Relaxed structures: Ca5NbN4F2

In Ca5NbN4F2, one Nb atom in 4 was replaced by Sb or Bi. All runs used one cell of 48 atoms, in which the atoms and the lattice relaxed.

Ca5NbN4F2 (Amm2), relaxed in r2SCAN:
{"group": "Amm2", "cell": {"a": 6.989, "b": 9.611, "c": 5.784}, "sites": [["Ca", "2a", 0, 0, 0.995], ["Ca", "8f", 0.2721, 0.1776, 0.5058], ["F", "4d", 0, 0.2208, 0.1862], ["N", "4c", 0.2771, 0, 0.792], ["N", "4e", 0.5, 0.1677, 0.192], ["Nb", "2b", 0.5, 0, 0.9959]]}

Ca5NbN4F2 (Amm2), relaxed in PBEsol:
{"group": "Amm2", "cell": {"a": 6.958, "b": 9.526, "c": 5.747}, "sites": [["Ca", "2a", 0, 0, 0.9944], ["Ca", "8f", 0.2727, 0.1777, 0.5058], ["F", "4d", 0, 0.2198, 0.1872], ["N", "4c", 0.2766, 0, 0.7909], ["N", "4e", 0.5, 0.1691, 0.1922], ["Nb", "2b", 0.5, 0, 0.9961]]}

Ca5NbN4F2 (Amm2), relaxed in r2SCAN+D3(BJ)-ATM:
{"group": "Amm2", "cell": {"a": 6.958, "b": 9.566, "c": 5.762}, "sites": [["Ca", "2a", 0, 0, 0.9957], ["Ca", "8f", 0.2713, 0.1776, 0.5045], ["F", "4d", 0, 0.2209, 0.1902], ["N", "4c", 0.2763, 0, 0.7909], ["N", "4e", 0.5, 0.1682, 0.1917], ["Nb", "2b", 0.5, 0, 0.9953]]}

Sb substituting for Nb in Ca5NbN4F2 (Amm2), 1 in 4, relaxed in r2SCAN:
{"group": "Amm2", "cell": {"a": 9.601, "b": 14.015, "c": 11.598}, "sites": [["Ca", "4d", 0, 0.2499, 0.2427], ["Ca", "4e", 0.5, 0.2496, 0.5161], ["Ca", "8f", 0.1735, 0.1169, 0.4952], ["Ca", "8f", 0.1748, 0.1168, 0.9978], ["Ca", "8f", 0.3177, 0.1116, 0.7487], ["Ca", "8f", 0.3182, 0.1113, 0.2486], ["F", "8f", 0.2377, 0.2496, 0.1571], ["F", "8f", 0.3024, 0.2492, 0.3988], ["N", "4c", 0.1702, 0, 0.1524], ["N", "4c", 0.1728, 0, 0.6487], ["N", "4c", 0.3346, 0, 0.9069], ["N", "4c", 0.3352, 0, 0.4073], ["N", "4d", 0, 0.1114, 0.3477], ["N", "4d", 0, 0.1144, 0.8527], ["N", "4e", 0.5, 0.1108, 0.612], ["N", "4e", 0.5, 0.1109, 0.1111], ["Nb", "2a", 0, 0, 0.2477], ["Nb", "2b", 0.5, 0, 0.0073], ["Nb", "2b", 0.5, 0, 0.508], ["Sb", "2a", 0, 0, 0.7483]]}

Sb substituting for Nb in Ca5NbN4F2 (Amm2), 1 in 4, relaxed in PBEsol:
{"group": "Amm2", "cell": {"a": 9.548, "b": 13.934, "c": 11.528}, "sites": [["Ca", "4d", 0, 0.2498, 0.2498], ["Ca", "4e", 0.5, 0.2497, 0.5058], ["Ca", "8f", 0.1769, 0.1147, 0.4953], ["Ca", "8f", 0.1783, 0.1147, 0.998], ["Ca", "8f", 0.3217, 0.1128, 0.2471], ["Ca", "8f", 0.3217, 0.1131, 0.7472], ["F", "8f", 0.2238, 0.2497, 0.1578], ["F", "8f", 0.2862, 0.2495, 0.4058], ["N", "4c", 0.1694, 0, 0.1537], ["N", "4c", 0.1735, 0, 0.6497], ["N", "4c", 0.3313, 0, 0.9043], ["N", "4c", 0.332, 0, 0.4043], ["N", "4d", 0, 0.1118, 0.3522], ["N", "4d", 0, 0.115, 0.8582], ["N", "4e", 0.5, 0.1114, 0.606], ["N", "4e", 0.5, 0.1114, 0.1055], ["Nb", "2a", 0, 0, 0.2508], ["Nb", "2b", 0.5, 0, 0.0023], ["Nb", "2b", 0.5, 0, 0.5028], ["Sb", "2a", 0, 0, 0.7515]]}

Sb substituting for Nb in Ca5NbN4F2 (Amm2), 1 in 4, relaxed in r2SCAN+D3(BJ)-ATM:
{"group": "Amm2", "cell": {"a": 9.555, "b": 13.958, "c": 11.555}, "sites": [["Ca", "4d", 0, 0.2499, 0.2422], ["Ca", "4e", 0.5, 0.2496, 0.5158], ["Ca", "8f", 0.1736, 0.1173, 0.4959], ["Ca", "8f", 0.1749, 0.1172, 0.9984], ["Ca", "8f", 0.3177, 0.112, 0.7494], ["Ca", "8f", 0.3182, 0.1117, 0.2493], ["F", "8f", 0.2379, 0.2496, 0.1549], ["F", "8f", 0.3025, 0.2493, 0.3971], ["N", "4c", 0.1706, 0, 0.1525], ["N", "4c", 0.1733, 0, 0.6488], ["N", "4c", 0.3341, 0, 0.9071], ["N", "4c", 0.3348, 0, 0.4074], ["N", "4d", 0, 0.1119, 0.3482], ["N", "4d", 0, 0.1149, 0.8531], ["N", "4e", 0.5, 0.1112, 0.6126], ["N", "4e", 0.5, 0.1112, 0.1117], ["Nb", "2a", 0, 0, 0.2481], ["Nb", "2b", 0.5, 0, 0.0078], ["Nb", "2b", 0.5, 0, 0.5084], ["Sb", "2a", 0, 0, 0.7486]]}

Bi substituting for Nb in Ca5NbN4F2 (Amm2), 1 in 4, relaxed in r2SCAN:
{"group": "Amm2", "cell": {"a": 9.736, "b": 13.954, "c": 11.632}, "sites": [["Bi", "2a", 0, 0, 0.767], ["Ca", "4d", 0, 0.25, 0.2638], ["Ca", "4e", 0.5, 0.2498, 0.9952], ["Ca", "8f", 0.185, 0.1119, 0.4944], ["Ca", "8f", 0.1861, 0.1153, 0.0029], ["Ca", "8f", 0.324, 0.1139, 0.2463], ["Ca", "8f", 0.3241, 0.1131, 0.7428], ["F", "8f", 0.2019, 0.2496, 0.6481], ["F", "8f", 0.2863, 0.2467, 0.4006], ["N", "4c", 0.1668, 0, 0.1597], ["N", "4c", 0.1903, 0, 0.6427], ["N", "4c", 0.3341, 0, 0.9027], ["N", "4c", 0.3379, 0, 0.3984], ["N", "4d", 0, 0.1104, 0.3595], ["N", "4d", 0, 0.1339, 0.8915], ["N", "4e", 0.5, 0.1124, 0.1014], ["N", "4e", 0.5, 0.1141, 0.5991], ["Nb", "2a", 0, 0, 0.2569], ["Nb", "2b", 0.5, 0, 0.5002], ["Nb", "2b", 0.5, 0, 0.9992]]}

Bi substituting for Nb in Ca5NbN4F2 (Amm2), 1 in 4, relaxed in r2SCAN+D3(BJ)-ATM:
{"group": "Amm2", "cell": {"a": 9.688, "b": 13.891, "c": 11.592}, "sites": [["Bi", "2a", 0, 0, 0.7682], ["Ca", "4d", 0, 0.25, 0.2635], ["Ca", "4e", 0.5, 0.2498, 0.994], ["Ca", "8f", 0.1848, 0.1123, 0.4949], ["Ca", "8f", 0.1865, 0.1157, 0.0034], ["Ca", "8f", 0.3242, 0.1136, 0.7433], ["Ca", "8f", 0.3242, 0.1144, 0.2467], ["F", "8f", 0.2014, 0.2492, 0.647], ["F", "8f", 0.2859, 0.2471, 0.3989], ["N", "4c", 0.1673, 0, 0.1597], ["N", "4c", 0.19, 0, 0.643], ["N", "4c", 0.3335, 0, 0.9026], ["N", "4c", 0.3373, 0, 0.3985], ["N", "4d", 0, 0.1107, 0.36], ["N", "4d", 0, 0.1345, 0.8922], ["N", "4e", 0.5, 0.1129, 0.1015], ["N", "4e", 0.5, 0.1146, 0.5994], ["Nb", "2a", 0, 0, 0.2572], ["Nb", "2b", 0.5, 0, 0.5005], ["Nb", "2b", 0.5, 0, 0.9993]]}
